Tetragonal Sn5Si2Ge from first principles

Sn5Si2Ge was modelled from Si (Fd-3m) by replacing 75% of the Si by Ge in an ordered pattern, then replacing 83.3% of the Ge by Sn in an ordered pattern.

Method
The geometry is from PBEsol (420 eV cutoff) under symmetry constraints. Values from the machine-learned potential PET-MAD-S 1.6 follow a separate relaxation.

Computing times, on virtual CPUs of a shared Intel Xeon (Granite Rapids) server
Method | k-points | One run
PBEsol | 7×7×7 | 2.4 min on 1 CPU
PET-MAD-S 1.6 | n/a | under 1 s on 1 CPU
One run is the wall time to compute the 8-atom cell from scratch, at fixed geometry with those k-points, plus any analysis of its bands, orbitals and charges, which differs between methods.

The density of states is a broadened average over interpolated bands, and can be 20% or more from the value at the Fermi level itself.

Structure
The crystal is tetragonal (I-42m). Its primitive cell in POSCAR format:
Sn5Si2Ge
1.0
-4.3533 4.3533 0
4.3533 4.3533 0
0 -4.3533 -6.1599
Sn Si Ge
5 2 1
Direct
0.8703 0.8923 0.2626
0.3923 0.3703 0.2626
0.6077 0.1077 0.7374
0.1297 0.6297 0.7374
0 0.5 0
0.25 0.25 0.5
0.75 0.75 0.5
0.5 0 0

Properties
Method | Formation energy (eV/atom) | Volume per atom (Å³) | Bulk modulus (GPa) | Density of states within 0.4 eV of E_F (states/eV per atom)
PBEsol | 0.094 | 29.18 | n/a | 0.06
PET-MAD-S 1.6 | 0.107 | 29.64 | 50 | n/a

It has no band gap in PBEsol.

Stability
At 0 K, PET-MAD-S 1.6 finds no imaginary vibration in a supercell of 64 atoms. In PBEsol it is unstable against its elements.